Trigonal ScTi3Bi2P2 from first principles

This crystal was built from HfTi3Bi2P2 (P3m1) by replacing Hf by Sc, then rearranging the Ti and Sc atoms into a pattern of space group P3m1.

We optimised the atoms and lattice with plane-wave r2SCAN in our DFT code, keeping the symmetry. We then ran the hybrid HSE06 (our DFT code) on the result. For comparison we relaxed it with PBEsol (our DFT code).

Computing times, on virtual CPUs of a shared AMD EPYC server
Method | k-points | One run
r2SCAN (our DFT code) | 10×10×1 | 55 s on 1 CPU
r2SCAN (VASP) | 10×10×1 | not given
PBEsol (our DFT code) | 10×10×1 | 40 s on 1 CPU
rMS-RPBEl (VASP) | 10×10×1 | not given
r2SCAN+SOC (our DFT code) | 10×10×1 | 89 s on 2 CPUs
HSE06 (our DFT code) | 10×10×1 | 78 s on 8 CPUs
One run is the wall time to compute the 16-atom cell from scratch, at fixed geometry with those k-points, plus any analysis of its bands, orbitals and charges, which differs between methods.

The formation energy's elemental references include orthorhombic P. HSE06 tends to make a metal's bands too wide and its moments too large, so a GGA is often nearer to measurement. The density of states is a broadened average over interpolated bands, and can be 20% or more from the value at the Fermi level itself.

Property | Method and value
Formation energy (eV/atom) | r2SCAN gives −0.947, PBEsol gives −0.914
Volume per atom (Å³) | r2SCAN gives 19.67, PBEsol gives 19.07
Bulk modulus (GPa) | PBEsol gives 104
Density of states within 0.4 eV of E_F (states/eV per atom) | r2SCAN gives 0.55, HSE06 gives 0.42, PBEsol gives 0.59
Shear modulus (GPa) | PBEsol gives 49
Debye temperature from elasticity (K) | PBEsol gives 323

It has no band gap in r2SCAN, and the states at the Fermi level are mainly Ti d. It has none in HSE06 either.

At 0 K, PBEsol finds no imaginary vibration at the zone centre.

The crystal is trigonal (P-3m1). Its primitive cell in extended XYZ format, in Å:
16
Lattice="3.7181 0 0 -1.859 3.2199 0 0 0 26.2895" pbc="T T T"
P 1.859 1.073 5.508
P 1.859 1.073 18.256
P 1.859 1.073 11.882
P 1.859 1.073 25.027
Ti 0 0 4.303
Ti 0 0 17.04
Ti 0 2.147 6.724
Ti 0 2.147 19.461
Ti 0 2.147 10.676
Ti 0 0 13.088
Sc 0 2.147 23.572
Sc 0 0 0.191
Bi 0 0 8.699
Bi 0 0 21.423
Bi 0 2.147 2.341
Bi 0 2.147 15.065